Relaxed structures: B3PAsSb

In B3PAsSb, every P atom was replaced by N or Bi. Each began in the structure of B3PAsSb, and the atoms and the lattice relaxed within its symmetry.

B3NAsSb (P3m1), unstable to distortion according to a learned potential, relaxed in PBEsol (VASP):
{"group": "P3m1", "cell": {"a": 3.297, "c": 8.036}, "sites": [["As", "1a", 0, 0, 0.7723], ["B", "1a", 0, 0, 0.0273], ["B", "1b", "1/3", "2/3", 0.2757], ["B", "1c", "2/3", "1/3", 0.6854], ["N", "1b", "1/3", "2/3", 0.0859], ["Sb", "1c", "2/3", "1/3", 0.4034]]}
